Crystal record: WMoO6 (Pc)

The starting structure is that of MoO3 (Pc), with half of the Mo replaced by W in one ordered arrangement.

How was it computed?
The geometry is from PBE (Quantum ESPRESSO, 50 Ry cutoff) under symmetry constraints. Values from the machine-learned potential PET-OMat-S follow a separate relaxation.

Computing times, on virtual CPUs of a shared server
Method | k-points | One run
PBE (Quantum ESPRESSO) | 4×5×5 | 3 min on 8 CPUs
TPSS (VASP) | 4×5×5 | not given
r2SCANh (VASP) | 2×3×3 | not given
PET-OMat-S | n/a | under 1 s on 1 CPU
One run is the wall time to compute the 16-atom cell from scratch, at fixed geometry with those k-points, plus any analysis of its bands, orbitals and charges, which differs between methods.

Where are the atoms?
The crystal is monoclinic (Pc). Its primitive cell in POSCAR format:
WMoO6
1.0
7.4219 0 0.0452
0 5.5329 0
-0.0093 0 5.5826
O Mo W
12 2 2
Direct
0.4906 0.0052 0.8935
0.4906 0.9948 0.3935
0.0157 0.9602 0.8178
0.0157 0.0398 0.3178
0.7547 0.7747 0.1194
0.7547 0.2253 0.6194
0.5149 0.5019 0.3898
0.5149 0.4981 0.8898
0.2507 0.7283 0.1227
0.2507 0.2717 0.6227
0.9898 0.4758 0.8788
0.9898 0.5242 0.3788
0.0022 0.7433 0.0421
0.0022 0.2567 0.5421
0.5022 0.2499 0.6847
0.5022 0.7501 0.1847

Mo has 6 O at 1.74 to 2.25 Å; W has 6 O at 1.79 to 2.16 Å.

What is known of its stability?
At 0 K, PET-OMat-S finds no imaginary vibration in a supercell of 64 atoms.

What does the calculation predict?
Property | Method and value
Formation energy (eV/atom) | PBE gives −2.047
Bulk modulus (GPa) | PET-OMat-S gives 65